Relaxed structures from a DFT study of Ta on In's site in InP (F-43m)

They can include metastable forms and reference structures, such as a clean host or a free molecule. Learned potentials proposed many of the starting structures, and made any amorphous part.

A periodic cell (In26P27Ta, charge +2), relaxed in r2SCAN+rVV10:
54
Lattice="-8.8286 0 8.8286 0 8.8286 8.8286 -8.8286 8.8286 0" pbc="T T T"
In -5.856 5.865 0.044
In -2.965 2.971 0.058
In -5.884 2.957 2.948
In -2.966 0.056 2.967
In -0.054 2.972 2.963
In -8.786 5.863 2.973
In -2.954 5.889 2.954
In -5.863 8.799 2.964
P -4.412 4.407 4.416
P -7.359 7.364 4.428
P -10.291 10.292 4.432
In -5.859 0.056 5.859
In -8.777 2.97 5.866
In -2.943 2.955 5.883
In -11.762 5.904 5.895
In -5.876 5.888 5.873
In -0.044 5.866 5.856
In -8.825 8.829 5.906
In -2.968 8.796 5.863
In -5.902 11.772 5.9
P -7.361 4.434 7.361
P -10.296 7.358 7.36
P -4.43 7.363 7.361
P -13.223 10.292 7.364
P -7.358 10.297 7.36
P -10.289 13.227 7.366
In -5.863 2.972 8.771
In -8.828 5.911 8.828
In -2.971 5.865 8.781
In -11.75 8.829 8.83
In -5.906 8.83 8.827
In -8.827 11.753 8.829
Ta -8.823 17.609 8.837
P -16.282 10.225 10.197
P -10.255 16.244 10.248
P -10.295 4.435 10.297
P -13.227 7.364 10.298
P -7.358 7.359 10.299
P -10.297 10.298 10.299
P -4.432 10.292 10.297
P -13.248 13.238 10.31
P -7.363 13.228 10.293
In -5.895 5.902 11.761
In -8.83 8.83 11.751
In -11.758 11.771 11.754
P -10.296 7.365 13.23
P -13.242 10.332 13.244
P -7.363 10.292 13.228
P -16.174 13.238 13.237
P -13.241 16.179 13.242
P -10.315 13.236 13.251
P -13.235 13.237 16.174
P -16.234 16.248 16.236
P -10.194 10.211 16.299

A periodic cell (In26P27Ta, atomic moments summing to 1.3 μB), relaxed in r2SCAN+rVV10:
54
Lattice="-8.8286 0 8.8286 0 8.8286 8.8286 -8.8286 8.8286 0" pbc="T T T"
In -2.937 2.942 0.008
In -5.887 5.888 0.005
In -2.932 0.001 2.933
In -5.882 2.946 2.948
In -0.005 2.942 2.936
In -8.825 5.886 2.942
P -4.413 4.417 4.415
P -7.356 7.358 4.417
P -10.299 10.299 4.415
In -5.894 0.001 5.895
In -8.823 2.944 5.893
In -2.946 2.946 5.881
In -11.771 5.894 5.887
In -5.885 5.892 5.884
In -0.003 5.889 5.888
In -8.829 8.835 5.885
In -5.892 11.777 5.891
P -7.356 4.422 7.357
P -10.298 7.36 7.358
P -4.416 7.358 7.357
P -13.24 10.298 7.357
P -7.356 10.297 7.359
P -10.299 13.234 7.356
In -5.892 2.942 8.82
In -8.829 5.894 8.829
In -2.94 5.889 8.823
In -11.771 8.834 8.827
In -5.885 8.834 8.831
In -8.829 11.773 8.828
Ta -8.826 17.632 8.831
P -16.245 10.246 10.238
P -10.246 16.227 10.247
P -10.3 4.422 10.303
P -13.239 7.359 10.301
P -7.358 7.359 10.3
P -10.298 10.298 10.301
P -4.415 10.299 10.303
P -13.246 13.24 10.3
P -7.355 13.234 10.302
In -11.772 5.893 11.773
In -5.886 5.895 11.77
In -14.715 8.833 11.77
In -8.828 8.835 11.773
In -11.767 11.778 11.765
P -10.3 7.359 13.243
P -13.242 10.316 13.244
P -7.356 10.3 13.244
P -16.184 13.241 13.24
P -10.303 13.239 13.247
P -13.241 16.192 13.244
In -11.771 8.833 14.717
P -10.238 10.244 16.249
P -13.239 13.239 16.185
P -16.237 16.228 16.241

A periodic cell (In26P27Ta, charge -2, atomic moments summing to 1.2 μB), relaxed in r2SCAN+rVV10:
54
Lattice="-8.8286 0 8.8286 0 8.8286 8.8286 -8.8286 8.8286 0" pbc="T T T"
In -5.892 8.832 2.939
P -4.411 4.41 4.416
P -7.364 7.344 4.402
P -10.31 10.288 4.384
In -5.884 5.897 5.888
In -8.832 8.84 5.863
In -2.936 8.825 5.89
In -11.786 11.733 5.875
In -8.801 14.727 5.945
P -13.279 10.285 7.346
P -10.313 13.208 7.343
P -7.356 4.416 7.354
P -4.396 7.341 7.371
P -10.305 7.362 7.351
P -7.348 10.289 7.356
Ta -8.842 0.157 8.815
In -8.832 5.894 8.826
In -11.795 8.839 8.822
In -5.86 8.837 8.837
In -14.707 11.771 8.845
In -8.825 11.777 8.832
In -2.963 11.777 8.819
In -5.945 14.722 8.802
In -11.706 14.727 8.86
P -10.08 16.257 10.095
P -10.302 4.415 10.304
P -13.26 7.345 10.29
P -7.353 7.359 10.305
P -16.211 10.268 10.285
P -10.304 10.29 10.305
P -4.374 10.278 10.319
P -7.335 13.205 10.322
P -13.239 13.261 10.306
In -8.85 14.724 11.716
In -11.661 17.522 11.679
In -11.773 5.899 11.768
In -8.822 8.838 11.793
In -5.866 11.727 11.788
In -17.642 11.777 11.788
In -11.779 11.778 11.778
In -14.686 14.739 11.798
P -13.239 10.297 13.246
P -10.318 13.268 13.234
P -13.245 16.263 13.242
P -10.288 7.34 13.257
P -7.341 10.28 13.277
P -16.172 13.263 13.251
In -14.704 11.777 14.709
In -8.838 11.786 14.684
In -11.802 14.742 14.685
In -14.815 17.522 14.818
P -10.293 10.298 16.181
P -13.246 13.263 16.174
P -16.395 16.255 16.401

A periodic cell (In26P27Ta, charge -4), relaxed in r2SCAN+rVV10:
54
Lattice="-8.8286 0 8.8286 0 8.8286 8.8286 -8.8286 8.8286 0" pbc="T T T"
In -3.01 3.027 0.02
P -4.432 4.402 4.401
P -7.364 7.367 4.363
P -10.328 10.273 4.379
In -8.798 3.024 5.817
In -8.831 8.828 5.848
In -2.979 2.893 5.866
In -5.898 5.916 5.865
In -2.794 8.635 6.028
In -8.72 14.652 5.956
P -13.298 10.27 7.336
P -10.326 13.177 7.334
P -7.322 4.426 7.364
P -4.396 7.243 7.427
P -10.305 7.351 7.355
P -7.336 10.257 7.365
In -8.824 5.885 8.834
In -11.815 8.831 8.824
In -5.838 8.803 8.842
In -8.824 11.764 8.83
In -14.756 11.697 8.897
In -11.683 14.662 8.952
P -10.075 16.359 9.98
P -16.386 10.161 10.127
P -10.303 4.433 10.334
P -7.324 7.324 10.329
P -13.309 7.373 10.286
P -10.291 10.257 10.315
P -4.374 10.279 10.315
P -13.236 13.166 10.344
P -7.353 13.229 10.3
In -8.902 14.812 11.643
In -14.763 8.966 11.734
In -17.612 11.708 11.746
In -11.642 17.49 11.652
In -11.811 5.923 11.754
In -8.813 8.805 11.811
In -5.897 11.728 11.757
In -14.653 14.68 11.824
In -11.768 11.704 11.853
P -10.234 7.244 13.247
P -16.131 13.165 13.245
P -10.311 13.302 13.186
P -13.249 16.266 13.236
P -13.149 10.169 13.331
P -7.341 10.279 13.275
In -14.626 11.702 14.715
In -11.806 14.724 14.677
In -14.845 17.483 14.84
P -10.45 10.505 16.029
P -13.299 13.306 16.175
P -16.533 16.353 16.394
Ta -9.062 9.105 17.427
In -14.854 14.819 17.569

A periodic cell (In26P27Ta, charge -3, atomic moments summing to 0.6 μB), relaxed in r2SCAN+rVV10:
54
Lattice="-8.8286 0 8.8286 0 8.8286 8.8286 -8.8286 8.8286 0" pbc="T T T"
In -2.961 5.89 2.928
P -4.419 4.393 4.41
P -7.365 7.339 4.394
P -10.32 10.276 4.36
In -8.837 8.839 5.845
In -5.891 5.892 5.883
In -2.943 8.764 5.896
In -11.791 11.712 5.867
In -8.793 14.702 5.953
P -7.364 4.404 7.345
P -10.324 7.367 7.337
P -13.306 10.284 7.338
P -10.326 13.19 7.343
P -4.393 7.301 7.388
P -7.349 10.276 7.354
Ta -8.907 0.217 8.716
In -8.848 5.889 8.805
In -11.818 8.842 8.816
In -5.855 8.823 8.831
In -8.823 11.772 8.833
In -3 11.79 8.801
In -5.968 14.73 8.821
In -14.74 11.749 8.867
In -11.678 14.728 8.906
P -9.989 16.288 10.024
P -16.274 10.21 10.235
P -10.313 4.406 10.29
P -7.36 7.342 10.296
P -13.28 7.357 10.299
P -10.311 10.281 10.304
P -4.356 10.253 10.311
P -13.25 13.24 10.3
P -7.334 13.185 10.344
In -11.614 17.46 11.633
In -8.868 14.741 11.707
In -8.829 8.826 11.791
In -14.749 8.872 11.769
In -5.861 11.685 11.788
In -17.637 11.753 11.763
In -11.791 11.766 11.788
In -14.679 14.724 11.799
P -16.172 13.241 13.24
P -10.338 13.277 13.217
P -13.255 16.281 13.221
P -10.286 7.309 13.253
P -13.225 10.274 13.258
P -7.351 10.261 13.287
In -14.694 11.76 14.703
In -8.854 11.796 14.655
In -11.828 14.744 14.665
In -14.841 17.475 14.842
P -10.374 10.343 16.105
P -13.279 13.286 16.168
P -16.441 16.252 16.435

A periodic cell (In26P27Ta, charge -1, atomic moments summing to 0.7 μB), relaxed in r2SCAN+rVV10:
54
Lattice="-8.8286 0 8.8286 0 8.8286 8.8286 -8.8286 8.8286 0" pbc="T T T"
In -2.947 2.948 0.001
In -5.867 2.912 2.961
In -0.005 2.958 2.952
P -4.412 4.413 4.417
P -7.358 7.351 4.408
P -10.306 10.294 4.395
In -2.958 2.915 5.871
In -8.825 2.958 5.873
In -5.88 5.899 5.886
In -8.833 8.838 5.869
In -8.829 14.712 5.922
P -13.265 10.293 7.349
P -10.305 13.202 7.35
P -7.355 4.43 7.355
P -4.4 7.35 7.366
P -10.303 7.367 7.353
P -7.348 10.285 7.356
Ta -8.828 0.05 8.828
In -5.885 2.949 8.828
In -8.831 5.903 8.827
In -11.79 8.838 8.821
In -5.865 8.835 8.839
In -8.825 11.762 8.831
In -11.728 14.709 8.837
In -5.924 14.707 8.821
P -10.159 16.229 10.166
P -10.303 4.43 10.302
P -13.254 7.352 10.293
P -7.354 7.364 10.305
P -16.242 10.277 10.257
P -10.304 10.286 10.306
P -4.388 10.289 10.314
P -7.344 13.202 10.314
P -13.242 13.256 10.303
In -8.828 14.71 11.737
In -11.703 17.574 11.712
In -11.777 5.9 11.771
In -14.725 8.841 11.76
In -8.822 8.837 11.789
In -11.77 11.783 11.765
In -14.698 14.738 11.787
P -13.243 10.315 13.241
P -16.179 13.26 13.25
P -10.31 13.261 13.237
P -13.245 16.236 13.242
P -10.297 7.351 13.252
P -7.347 10.291 13.266
In -11.765 8.84 14.722
In -14.718 11.782 14.718
In -11.79 14.742 14.696
In -14.778 17.576 14.779
P -10.247 10.278 16.226
P -13.241 13.256 16.179
P -16.322 16.227 16.323

A periodic cell (In26P27Ta, charge -1, atomic moments summing to 1.7 μB), relaxed in r2SCAN+rVV10:
54
Lattice="-8.8286 0 8.8286 0 8.8286 8.8286 -8.8286 8.8286 0" pbc="T T T"
In -5.885 8.833 2.949
P -4.413 4.41 4.416
P -7.354 7.351 4.416
P -10.301 10.297 4.41
In -5.886 5.888 5.89
In -8.826 8.834 5.88
In -11.774 11.767 5.887
P -7.356 4.406 7.357
P -10.301 7.357 7.358
P -4.408 7.352 7.359
P -13.253 10.295 7.357
P -7.354 10.302 7.356
P -10.303 13.241 7.353
Ta -8.841 0.059 8.818
In -8.83 5.885 8.827
In -11.78 8.834 8.831
In -5.879 8.834 8.826
In -14.726 11.758 8.849
In -8.828 11.784 8.829
In -11.744 14.738 8.847
P -10.192 16.255 10.208
P -10.298 4.407 10.303
P -13.246 7.354 10.303
P -7.356 7.356 10.3
P -16.223 10.22 10.267
P -10.301 10.302 10.302
P -4.404 10.294 10.302
P -13.243 13.244 10.297
P -7.351 13.239 10.307
In -11.735 17.627 11.74
In -11.771 5.889 11.768
In -8.831 8.835 11.776
In -17.639 11.759 11.765
In -11.777 11.778 11.779
In -5.882 11.766 11.771
In -14.709 14.714 11.776
In -8.84 14.734 11.755
P -10.296 7.349 13.244
P -13.238 10.305 13.247
P -7.353 10.295 13.249
P -16.185 13.243 13.243
P -10.304 13.245 13.244
P -13.242 16.2 13.243
In -11.77 8.828 14.709
In -14.705 11.778 14.709
In -8.841 11.768 14.711
In -17.638 14.737 14.738
In -11.777 14.713 14.709
In -14.749 17.626 14.748
P -10.276 10.249 16.204
P -13.241 13.245 16.186
P -16.281 16.256 16.293
In -11.768 11.767 17.643
In -14.735 14.734 17.645

A periodic cell (In26P27Ta, charge +1, atomic moments summing to 0.7 μB), relaxed in r2SCAN+rVV10:
54
Lattice="-8.8286 0 8.8286 0 8.8286 8.8286 -8.8286 8.8286 0" pbc="T T T"
In -2.94 2.948 0.032
In -5.859 5.867 0.025
In -8.805 5.887 2.946
In -2.946 5.89 2.949
In -2.951 0.031 2.952
In -5.887 2.953 2.951
In -0.032 2.96 2.954
In -5.876 8.818 2.952
P -4.412 4.414 4.415
P -7.359 7.363 4.421
P -10.292 10.295 4.425
In -5.879 0.03 5.878
In -8.798 2.959 5.874
In -2.941 2.952 5.879
In -11.767 5.899 5.891
In -5.884 5.888 5.878
In -0.026 5.886 5.881
In -8.825 8.832 5.899
In -2.95 8.816 5.88
In -5.891 11.774 5.898
P -7.362 4.426 7.359
P -10.298 7.359 7.359
P -4.426 7.359 7.354
P -13.232 10.299 7.357
P -7.355 10.298 7.361
P -10.295 13.233 7.361
In -5.889 2.949 8.8
In -8.829 5.903 8.828
In -2.967 5.871 8.803
In -11.763 8.834 8.827
In -5.893 8.832 8.83
In -8.828 11.765 8.828
Ta -8.823 17.615 8.832
P -16.26 10.231 10.22
P -10.279 16.239 10.228
P -10.294 4.427 10.3
P -13.23 7.361 10.303
P -7.358 7.36 10.299
P -10.299 10.299 10.297
P -4.425 10.299 10.303
P -13.256 13.234 10.302
P -7.36 13.233 10.298
In -5.891 5.899 11.765
In -8.832 8.833 11.758
In -11.767 11.774 11.756
P -10.296 7.363 13.238
P -13.24 10.321 13.244
P -7.364 10.295 13.235
P -16.177 13.243 13.246
P -10.308 13.243 13.239
P -13.243 16.186 13.244
P -13.226 13.231 16.182
P -10.22 10.225 16.276
P -16.209 16.232 16.258

A periodic cell (In63P64Ta, charge +1, atomic moments summing to 0.7 μB), relaxed in r2SCAN+rVV10:
128
Lattice="-11.7714 0 11.7714 0 11.7714 11.7714 -11.7714 11.7714 0" pbc="T T T"
In -2.943 2.944 0.026
In -8.81 8.815 0.017
In -2.945 0.019 2.94
In -0.027 2.943 2.945
In -11.75 8.831 2.936
In -8.829 11.754 2.939
In -5.896 2.95 2.951
In -8.826 5.88 2.95
In -2.947 5.895 2.951
In -5.876 8.826 2.952
P -4.413 4.412 4.415
P -7.357 7.356 4.414
P -10.305 10.303 4.418
P -13.24 13.234 4.421
In -8.828 2.947 5.881
In -2.946 2.947 5.89
In -5.887 5.886 5.885
In -14.709 8.835 5.889
In -8.827 8.827 5.887
In -2.947 8.827 5.883
In -11.77 11.771 5.901
In -8.832 14.711 5.893
P -7.359 4.412 7.356
P -10.307 7.358 7.354
P -4.415 7.356 7.357
P -13.242 10.3 7.363
P -7.361 10.306 7.353
P -16.185 13.236 7.354
P -10.3 13.241 7.364
P -13.236 16.183 7.356
In -8.829 0.019 8.832
In -11.746 2.944 8.827
In -5.878 2.95 8.82
In -14.712 5.895 8.834
In -8.826 5.895 8.819
In -2.948 5.879 8.82
In -17.647 8.831 8.832
In -11.769 8.834 8.831
In -5.897 8.826 8.818
In -0.023 8.831 8.834
In -14.712 11.775 8.832
In -8.831 11.771 8.832
In -2.942 11.753 8.832
In -11.774 14.712 8.833
In -5.894 14.714 8.835
In -8.83 17.651 8.837
P -10.303 4.424 10.299
P -13.242 7.363 10.301
P -7.359 7.356 10.302
P -16.181 10.301 10.301
P -10.301 10.301 10.302
P -4.427 10.298 10.298
P -19.118 13.241 10.297
P -13.242 13.24 10.302
P -7.362 13.241 10.303
P -16.187 16.185 10.304
P -10.301 16.179 10.303
P -13.245 19.118 10.302
In -8.828 2.945 11.747
In -17.647 5.878 11.77
In -11.772 5.902 11.771
In -5.896 5.879 11.772
In -14.713 8.833 11.773
In -8.831 8.833 11.769
In -2.961 8.816 11.752
In -17.647 11.771 11.771
In -11.772 11.772 11.771
In -5.898 11.771 11.772
In -14.713 14.713 11.768
In -8.831 14.712 11.774
In -11.772 17.646 11.771
Ta -11.77 23.529 11.773
P -13.24 4.424 13.245
P -16.184 7.356 13.24
P -10.301 7.363 13.242
P -19.117 10.297 13.245
P -13.242 10.301 13.241
P -7.362 10.3 13.242
P -22.142 13.175 13.151
P -16.181 13.241 13.24
P -10.302 13.24 13.241
P -4.426 13.241 13.247
P -19.143 16.171 13.248
P -13.242 16.18 13.239
P -7.358 16.186 13.239
P -16.191 19.126 13.244
P -10.298 19.119 13.24
P -13.197 22.131 13.152
In -8.832 5.895 14.708
In -11.775 8.833 14.711
In -5.897 8.83 14.71
In -14.713 11.771 14.709
In -8.832 11.775 14.71
In -17.649 14.714 14.707
In -11.77 14.712 14.709
In -14.714 17.651 14.704
P -13.237 7.358 16.189
P -16.183 10.306 16.19
P -10.301 10.3 16.18
P -19.14 13.248 16.17
P -13.243 13.241 16.178
P -7.359 13.236 16.189
P -22.065 16.17 16.172
P -16.186 16.187 16.185
P -10.308 16.183 16.187
P -19.132 19.127 16.189
P -13.247 19.139 16.168
P -16.178 22.065 16.173
In -11.774 11.771 17.64
In -14.713 14.711 17.648
In -8.835 8.834 17.653
In -17.657 11.779 17.658
In -23.538 17.658 17.657
In -17.658 17.659 17.657
In -11.778 17.658 17.657
In -17.658 23.539 17.657
P -13.238 10.303 19.125
P -16.172 13.249 19.145
P -10.304 13.234 19.122
P -19.129 16.187 19.128
P -13.25 16.169 19.143
P -22.068 19.139 19.146
P -16.183 19.127 19.125
P -19.138 22.065 19.142
P -16.17 16.169 22.066
P -19.122 19.125 22.069
P -13.172 13.173 22.168
P -22.119 22.129 22.163

A periodic cell (In63P64Ta, charge +2), relaxed in r2SCAN+rVV10:
128
Lattice="-11.7714 0 11.7714 0 11.7714 11.7714 -11.7714 11.7714 0" pbc="T T T"
In -2.964 2.964 0.047
In -5.884 5.885 0.004
In -8.809 8.81 0.04
In -2.96 0.04 2.959
In -5.897 2.953 2.952
In -0.047 2.964 2.962
In -8.821 5.877 2.951
In -2.954 5.899 2.953
In -11.731 8.808 2.963
In -5.877 8.822 2.952
In -8.806 11.728 2.965
P -4.415 4.415 4.414
P -7.358 7.358 4.413
P -10.307 10.305 4.43
P -13.241 13.238 4.428
In -5.886 0.005 5.885
In -8.82 2.953 5.875
In -2.952 2.953 5.895
In -11.768 5.885 5.888
In -5.886 5.887 5.885
In -0.005 5.886 5.883
In -14.713 8.834 5.894
In -8.82 8.822 5.894
In -2.953 8.822 5.876
In -11.773 11.774 5.912
In -5.887 11.77 5.885
In -8.832 14.715 5.895
P -7.357 4.415 7.357
P -10.307 7.36 7.357
P -4.415 7.358 7.357
P -13.246 10.3 7.362
P -7.36 10.308 7.358
P -16.185 13.238 7.357
P -10.299 13.247 7.362
P -13.237 16.186 7.357
In -8.812 0.039 8.812
In -11.725 2.965 8.807
In -5.875 2.953 8.819
In -14.713 5.897 8.832
In -8.819 5.898 8.817
In -2.951 5.877 8.82
In -17.649 8.834 8.831
In -11.771 8.835 8.832
In -5.897 8.821 8.818
In -0.041 8.81 8.809
In -2.967 11.726 8.805
In -14.71 11.776 8.832
In -8.834 11.773 8.833
In -11.774 14.712 8.833
In -5.896 14.715 8.832
In -8.832 17.651 8.831
P -10.304 4.434 10.304
P -13.245 7.365 10.298
P -7.359 7.36 10.305
P -16.18 10.3 10.297
P -10.302 10.303 10.3
P -4.432 10.304 10.306
P -19.114 13.238 10.302
P -13.242 13.243 10.301
P -7.364 13.247 10.298
P -16.185 16.186 10.305
P -10.299 16.182 10.297
P -13.239 19.116 10.304
In -8.809 2.964 11.725
In -2.962 8.811 11.731
Ta -11.773 0.009 11.771
In -11.772 5.916 11.771
In -5.888 5.886 11.767
In -14.711 8.835 11.773
In -8.833 8.835 11.769
In -17.631 11.774 11.77
In -11.772 11.773 11.771
In -5.914 11.773 11.772
In -14.71 14.712 11.768
In -8.834 14.712 11.773
In -11.772 17.633 11.771
P -13.239 4.434 13.239
P -16.185 7.361 13.237
P -10.299 7.366 13.245
P -19.113 10.305 13.236
P -13.243 10.303 13.241
P -7.364 10.3 13.245
P -22.153 13.161 13.162
P -16.181 13.247 13.243
P -10.302 13.243 13.241
P -4.431 13.238 13.24
P -19.142 16.175 13.249
P -13.245 16.182 13.244
P -7.359 16.186 13.237
P -16.178 19.138 13.248
P -10.305 19.115 13.238
P -13.157 22.153 13.159
In -8.832 5.897 14.71
In -11.774 8.835 14.71
In -5.895 8.834 14.71
In -14.71 11.773 14.709
In -8.834 11.776 14.71
In -17.648 14.714 14.71
In -11.77 14.712 14.709
In -14.713 17.651 14.711
P -13.238 7.36 16.185
P -16.185 10.309 16.184
P -10.298 10.3 16.179
P -13.245 13.247 16.18
P -7.359 13.238 16.185
P -19.139 13.253 16.176
P -22.065 16.176 16.173
P -16.189 16.19 16.187
P -10.307 16.186 16.185
P -19.128 19.13 16.185
P -13.25 19.137 16.178
P -16.176 22.067 16.174
In -8.832 8.834 17.648
In -11.771 11.773 17.629
In -14.712 14.715 17.647
In -17.658 17.661 17.656
P -13.237 10.305 19.112
P -10.303 13.237 19.113
P -16.177 13.253 19.138
P -19.127 16.19 19.126
P -13.251 16.175 19.141
P -22.066 19.138 19.135
P -16.187 19.129 19.127
P -19.139 22.067 19.138
P -16.174 16.175 22.065
P -19.136 19.138 22.065
P -13.163 13.162 22.151
P -22.158 22.154 22.157

A periodic cell (In63P64Ta, atomic moments summing to 1.3 μB), relaxed in r2SCAN+rVV10:
128
Lattice="-11.7714 0 11.7714 0 11.7714 11.7714 -11.7714 11.7714 0" pbc="T T T"
In -2.933 2.934 0
In -5.885 5.886 0.004
In -8.836 8.834 0.002
In -5.883 2.942 2.944
In 0.001 2.934 2.933
In -8.827 5.885 2.945
In -2.943 5.886 2.943
In -11.769 8.834 2.936
In -5.887 8.829 2.943
In -8.837 11.772 2.934
P -4.414 4.415 4.414
P -7.356 7.357 4.415
P -10.3 10.3 4.415
P -13.243 13.242 4.413
In -5.886 -0.001 5.886
In -8.828 2.942 5.889
In -2.943 2.942 5.883
In -11.768 5.885 5.886
In -5.886 5.886 5.886
In -0.003 5.886 5.885
In -14.713 8.828 5.886
In -8.829 8.829 5.884
In -2.943 8.83 5.888
In -11.771 11.772 5.885
In -5.886 11.771 5.886
In -8.829 14.715 5.884
P -7.357 4.415 7.357
P -10.299 7.358 7.358
P -4.415 7.357 7.356
P -13.243 10.3 7.356
P -7.358 10.3 7.357
P -16.186 13.242 7.356
P -10.299 13.243 7.356
P -13.244 16.183 7.356
In -11.772 2.935 8.838
In -5.888 2.942 8.827
In -14.713 5.885 8.83
In -8.829 5.885 8.829
In -2.944 5.885 8.826
In -17.657 8.828 8.83
In -11.771 8.83 8.829
In -5.884 8.83 8.828
In -0.001 8.835 8.836
In -20.608 11.769 8.837
In -14.714 11.772 8.828
In -8.828 11.772 8.828
In -2.935 11.773 8.838
In -11.772 14.713 8.828
In -5.885 14.715 8.829
In -8.829 17.656 8.829
P -10.301 4.416 10.301
P -13.243 7.358 10.3
P -7.358 7.358 10.299
P -16.185 10.3 10.3
P -10.3 10.301 10.3
P -4.416 10.301 10.3
P -19.129 13.242 10.3
P -13.243 13.242 10.3
P -7.356 13.243 10.299
P -16.186 16.183 10.298
P -10.299 16.184 10.299
P -13.243 19.123 10.299
In -8.838 2.935 11.771
In -11.772 5.887 11.772
In -5.886 5.886 11.768
In -14.714 8.83 11.772
In -8.829 8.83 11.771
In -2.936 8.834 11.769
In -17.657 11.772 11.771
In -11.771 11.772 11.772
In -5.885 11.772 11.772
In -14.715 14.714 11.771
In -8.828 14.714 11.772
In -11.771 17.654 11.771
Ta -11.772 23.536 11.772
P -13.242 4.415 13.243
P -16.185 7.358 13.244
P -10.3 7.359 13.243
P -19.127 10.301 13.243
P -13.243 10.301 13.243
P -7.357 10.3 13.243
P -22.131 13.183 13.182
P -16.186 13.243 13.244
P -10.3 13.242 13.243
P -4.414 13.242 13.243
P -19.132 16.182 13.241
P -13.243 16.183 13.244
P -7.357 16.183 13.244
P -16.181 19.131 13.241
P -10.299 19.123 13.243
P -13.186 22.123 13.186
In -8.83 5.886 14.713
In -11.772 8.83 14.715
In -5.886 8.828 14.713
In -14.714 11.773 14.715
In -8.828 11.772 14.715
In -17.658 14.715 14.713
In -11.771 14.714 14.715
In -14.714 17.656 14.714
In -14.706 23.54 14.706
P -13.244 7.359 16.185
P -16.185 10.3 16.186
P -10.3 10.3 16.186
P -19.133 13.241 16.181
P -13.243 13.243 16.187
P -7.357 13.242 16.186
P -22.073 16.182 16.181
P -16.186 16.185 16.186
P -10.299 16.183 16.186
P -19.129 19.127 16.185
P -13.242 19.131 16.181
P -16.181 22.069 16.181
In -8.829 8.828 17.657
In -11.772 11.772 17.659
In -14.714 14.715 17.659
In -17.657 17.657 17.657
P -13.243 10.301 19.128
P -16.182 13.241 19.133
P -10.3 13.242 19.13
P -19.128 16.185 19.128
P -13.241 16.182 19.133
P -22.072 19.131 19.133
P -16.185 19.127 19.129
P -19.133 22.069 19.133
P -13.183 13.183 22.132
P -16.182 16.182 22.074
P -19.133 19.131 22.073
P -22.128 22.125 22.129

A periodic cell (In63P64Ta, charge +1, atomic moments summing to 0.6 μB), relaxed in r2SCAN+rVV10:
128
Lattice="-11.7714 0 11.7714 0 11.7714 11.7714 -11.7714 11.7714 0" pbc="T T T"
In -2.949 2.95 0.021
In -5.883 5.884 0.015
In -8.812 8.814 0.018
In -2.948 0.018 2.944
In -0.023 2.945 2.944
In -8.826 5.882 2.949
In -11.749 8.826 2.939
In -8.823 11.751 2.945
In -5.889 2.944 2.952
In -2.944 5.89 2.953
In -5.881 8.826 2.95
P -4.414 4.414 4.416
P -7.358 7.357 4.415
P -10.309 10.308 4.416
P -13.237 13.235 4.416
In -5.887 0.005 5.886
In -8.829 2.943 5.887
In -2.944 2.944 5.885
In -11.766 5.887 5.881
In -5.887 5.886 5.886
In -0.006 5.886 5.889
In -14.713 8.831 5.884
In -8.83 8.828 5.882
In -2.943 8.828 5.889
In -11.772 11.773 5.901
In -5.886 11.762 5.886
In -8.829 14.712 5.885
P -7.359 4.414 7.356
P -10.304 7.362 7.354
P -4.415 7.357 7.356
P -13.246 10.297 7.359
P -7.365 10.3 7.356
P -16.182 13.241 7.356
P -10.297 13.246 7.36
P -13.243 16.18 7.357
In -8.825 0.017 8.828
In -11.75 2.945 8.827
In -5.884 2.944 8.82
In -14.715 5.887 8.832
In -8.829 5.891 8.819
In -2.946 5.882 8.822
In -17.65 8.826 8.829
In -11.771 8.831 8.831
In -5.892 8.825 8.82
In -0.022 8.826 8.831
In -14.712 11.773 8.831
In -8.831 11.772 8.832
In -2.948 11.751 8.826
In -11.772 14.713 8.831
In -5.888 14.717 8.833
In -8.825 17.652 8.832
P -10.304 4.423 10.3
P -13.245 7.359 10.298
P -7.363 7.359 10.296
P -16.183 10.298 10.298
P -10.301 10.301 10.3
P -4.426 10.301 10.3
P -19.122 13.241 10.301
P -13.242 13.242 10.3
P -7.359 13.246 10.299
P -16.184 16.181 10.295
P -10.297 16.183 10.298
P -13.242 19.119 10.303
In -8.823 2.951 11.751
In -11.772 5.899 11.771
In -5.889 5.884 11.757
In -14.712 8.831 11.773
In -8.832 8.831 11.769
In -2.96 8.815 11.752
In -17.646 11.772 11.77
In -11.772 11.772 11.771
In -5.898 11.772 11.772
In -14.713 14.712 11.768
In -8.831 14.712 11.774
In -11.772 17.643 11.771
Ta -11.772 23.538 11.772
P -13.24 4.423 13.242
P -16.18 7.359 13.247
P -10.298 7.359 13.244
P -19.118 10.301 13.241
P -13.242 10.3 13.242
P -7.36 10.298 13.244
P -22.13 13.175 13.158
P -16.184 13.246 13.243
P -10.301 13.242 13.243
P -4.422 13.241 13.242
P -19.132 16.183 13.239
P -13.247 16.183 13.243
P -7.36 16.181 13.247
P -16.191 19.126 13.243
P -10.302 19.118 13.239
P -13.192 22.131 13.156
In -8.829 5.887 14.71
In -11.772 8.831 14.712
In -5.894 8.826 14.713
In -14.713 11.772 14.71
In -8.832 11.772 14.712
In -17.655 14.717 14.71
In -11.772 14.713 14.71
In -14.719 17.652 14.71
P -13.24 7.362 16.189
P -16.179 10.3 16.186
P -10.298 10.297 16.184
P -19.132 13.243 16.178
P -13.247 13.246 16.183
P -7.363 13.24 16.187
P -22.072 16.178 16.177
P -16.186 16.184 16.189
P -10.302 16.18 16.185
P -19.133 19.126 16.189
P -13.246 19.136 16.171
P -16.183 22.068 16.176
In -11.772 11.772 17.641
In -8.831 8.83 17.658
In -14.714 14.712 17.657
In -17.657 17.657 17.657
P -13.234 10.307 19.127
P -16.182 13.243 19.137
P -10.307 13.234 19.127
P -19.127 16.183 19.125
P -13.242 16.179 19.137
P -22.069 19.136 19.143
P -16.182 19.125 19.125
P -19.133 22.068 19.138
P -16.183 16.183 22.076
P -19.123 19.126 22.071
P -13.184 13.175 22.158
P -22.124 22.131 22.159
